Relaxed structures: ZrTe2

The crystal structure of ZrTe2 was changed from octahedral (1T) to trigonal prismatic (2H) or pyrite. The composition was held, and the atoms and the lattice relaxed within each structure's symmetry.

ZrTe2 (P-3m1), relaxed in rVV10 (Quantum ESPRESSO):
{"group": "P-3m1", "cell": {"a": 4.012, "c": 6.703}, "sites": [["Te", "2d", "1/3", "2/3", 0.2686], ["Zr", "1a", 0, 0, 0]]}

ZrTe2 (P-3m1), relaxed in LDA (SIESTA):
{"group": "P-3m1", "cell": {"a": 3.878, "c": 6.53}, "sites": [["Te", "2d", "1/3", "2/3", 0.2755], ["Zr", "1a", 0, 0, 0]]}

ZrTe2 (P63/mmc), relaxed in rVV10 (Quantum ESPRESSO):
{"group": "P6_3/mmc", "cell": {"a": 3.964, "c": 14.01}, "sites": [["Te", "4f", "1/3", "2/3", 0.6169], ["Zr", "2c", "1/3", "2/3", 0.25]]}
